Relaxed structures: GeSi3

Biaxial strain was applied to GeSi3 in the (001) plane. Positive strain is tensile. Indices refer to the conventional cell of the ordered crystal (Cmcm). On the cubic axes of the simpler crystal in which Si and Ge aren't told apart, (001) is of the type {110}. The atoms and the rest of the lattice relaxed, so that the only stress is the imposed one.

GeSi3 (Cmcm), relaxed in LDA (GPAW):
{"group": "Cmcm", "cell": {"a": 7.72, "b": 10.9, "c": 3.864}, "sites": [["Ge", "4c", 0, 0.1877, 0.25], ["Si", "4c", 0, 0.3153, 0.75], ["Si", "8g", 0.2472, 0.4389, 0.75]]}

GeSi3 (Cmcm), -0.75% biaxial strain in the (001) plane, relaxed in r2SCAN (VASP):
{"group": "Cmcm", "cell": {"a": 7.707, "b": 10.887, "c": 3.899}, "sites": [["Ge", "4c", 0, 0.1883, 0.25], ["Si", "4c", 0, 0.315, 0.75], ["Si", "8g", 0.2475, 0.4392, 0.75]]}

GeSi3 (Cmcm), -0.75% biaxial strain in the (001) plane, relaxed in PBEsol (Quantum ESPRESSO):
{"group": "Cmcm", "cell": {"a": 7.698, "b": 10.87, "c": 3.898}, "sites": [["Ge", "4c", 0, 0.1882, 0.25], ["Si", "4c", 0, 0.3149, 0.75], ["Si", "8g", 0.2474, 0.4392, 0.75]]}

GeSi3 (Cmcm), -0.75% biaxial strain in the (001) plane, relaxed in LDA (GPAW):
{"group": "Cmcm", "cell": {"a": 7.662, "b": 10.818, "c": 3.88}, "sites": [["Ge", "4c", 0, 0.1882, 0.25], ["Si", "4c", 0, 0.315, 0.75], ["Si", "8g", 0.2473, 0.4393, 0.75]]}

GeSi3 (Cmcm), -1.5% biaxial strain in the (001) plane, relaxed in r2SCAN (VASP):
{"group": "Cmcm", "cell": {"a": 7.649, "b": 10.805, "c": 3.914}, "sites": [["Ge", "4c", 0, 0.1887, 0.75], ["Si", "4c", 0, 0.3146, 0.25], ["Si", "8g", 0.2476, 0.4396, 0.25]]}

GeSi3 (Cmcm), -1.5% biaxial strain in the (001) plane, relaxed in PBEsol (Quantum ESPRESSO):
{"group": "Cmcm", "cell": {"a": 7.64, "b": 10.788, "c": 3.914}, "sites": [["Ge", "4c", 0, 0.1888, 0.75], ["Si", "4c", 0, 0.3146, 0.25], ["Si", "8g", 0.2476, 0.4397, 0.25]]}

GeSi3 (Cmcm), -1.5% biaxial strain in the (001) plane, relaxed in LDA (GPAW):
{"group": "Cmcm", "cell": {"a": 7.604, "b": 10.736, "c": 3.897}, "sites": [["Ge", "4c", 0, 0.1888, 0.75], ["Si", "4c", 0, 0.3147, 0.25], ["Si", "8g", 0.2475, 0.4398, 0.25]]}

GeSi3 (Cmcm), -2.25% biaxial strain in the (001) plane, relaxed in r2SCAN (VASP):
{"group": "Cmcm", "cell": {"a": 7.591, "b": 10.723, "c": 3.93}, "sites": [["Ge", "4c", 0, 0.1892, 0.25], ["Si", "4c", 0, 0.3143, 0.75], ["Si", "8g", 0.2477, 0.44, 0.75]]}

GeSi3 (Cmcm), -2.25% biaxial strain in the (001) plane, relaxed in PBEsol (Quantum ESPRESSO):
{"group": "Cmcm", "cell": {"a": 7.582, "b": 10.706, "c": 3.932}, "sites": [["Ge", "4c", 0, 0.1894, 0.75], ["Si", "4c", 0, 0.3142, 0.25], ["Si", "8g", 0.2477, 0.4402, 0.25]]}

GeSi3 (Cmcm), -2.25% biaxial strain in the (001) plane, relaxed in LDA (GPAW):
{"group": "Cmcm", "cell": {"a": 7.546, "b": 10.655, "c": 3.916}, "sites": [["Ge", "4c", 0, 0.1895, 0.75], ["Si", "4c", 0, 0.3143, 0.25], ["Si", "8g", 0.2476, 0.4403, 0.25]]}

GeSi3 (Cmcm), -2.25% biaxial strain in the (001) plane, other dimensions held, relaxed in r2SCAN (VASP):
{"group": "Cmcm", "cell": {"a": 7.591, "b": 10.723, "c": 3.886}, "sites": [["Ge", "4c", 0, 0.1888, 0.25], ["Si", "4c", 0, 0.3146, 0.75], ["Si", "8g", 0.2476, 0.4396, 0.75]]}

GeSi3 (Cmcm), -2.25% biaxial strain in the (001) plane, other dimensions held, relaxed in PBEsol (Quantum ESPRESSO):
{"group": "Cmcm", "cell": {"a": 7.582, "b": 10.706, "c": 3.882}, "sites": [["Ge", "4c", 0, 0.1884, 0.75], ["Si", "4c", 0, 0.3142, 0.25], ["Si", "8g", 0.2473, 0.4397, 0.25]]}

GeSi3 (Cmcm), -2.25% biaxial strain in the (001) plane, other dimensions held, relaxed in LDA (GPAW):
{"group": "Cmcm", "cell": {"a": 7.546, "b": 10.655, "c": 3.864}, "sites": [["Ge", "4c", 0, 0.1888, 0.75], ["Si", "4c", 0, 0.3147, 0.25], ["Si", "8g", 0.2476, 0.4398, 0.25]]}
